Relaxed structures: Cu2HgSiSSe3

In Cu2HgSiSSe3, every Cu atom was replaced by Li or Au. Each began in the structure of Cu2HgSiSSe3, and the atoms and the lattice relaxed within its symmetry.

Cu2HgSiSSe3 (Cm), relaxed in PBEsol (GPAW):
{"group": "Cm", "cell": {"a": 7.976, "b": 8.005, "c": 6.641, "beta": 126.35}, "sites": [["Cu", "4b", 0.0019, 0.2357, 0.9997], ["Hg", "2a", 0.0046, 0.5, 0.5147], ["S", "2a", 0.4103, 0.5, 0.7713], ["Se", "2a", 0.3612, 0, 0.7899], ["Se", "4b", 0.3714, 0.2776, 0.2456], ["Si", "2a", 0.0008, 0, 0.5212]]}

Li2HgSiSSe3 (Cm), relaxed in PBEsol (GPAW):
{"group": "Cm", "cell": {"a": 7.963, "b": 8.065, "c": 6.918, "beta": 124.48}, "sites": [["Hg", "2a", 0.4984, 0, 0.512], ["Li", "4b", 0.005, 0.2355, 0.0012], ["S", "2a", 0.3977, 0.5, 0.7458], ["Se", "2a", 0.3486, 0, 0.7743], ["Se", "4b", 0.3842, 0.2805, 0.2666], ["Si", "2a", 0.0002, 0, 0.5198]]}

Au2HgSiSSe3 (Cm), relaxed in PBEsol (GPAW):
{"group": "Cm", "cell": {"a": 8.582, "b": 8.071, "c": 6.884, "beta": 127.6}, "sites": [["Au", "4b", 0.4407, 0.2938, 0.9978], ["Hg", "2a", 0.1052, 0.5, 0.5211], ["S", "2a", 0.1524, 0, 0.2999], ["Se", "2a", 0.1634, 0.5, 0.1928], ["Se", "4b", 0.0848, 0.2245, 0.7208], ["Si", "2a", 0.0046, 0, 0.4615]]}
